Relaxed structures: Au3In2Sn

In Au3In2Sn, every In atom was replaced by Ag or Bi. Each began in the structure of Au3In2Sn, and the atoms and the lattice relaxed within its symmetry.

Au3Ag2Sn (C2/m), held on the lattice of Au3In2Sn, relaxed in PBEsol (VASP):
{"group": "C2/m", "cell": {"a": 8.222, "b": 5.337, "c": 6.187, "beta": 112.48}, "sites": [["Ag", "4i", 0.1547, 0.5, 0.4635], ["Au", "2c", 0, 0, 0.5], ["Au", "4i", 0.162, 0.5, 0.9828], ["Sn", "2a", 0, 0, 0]]}
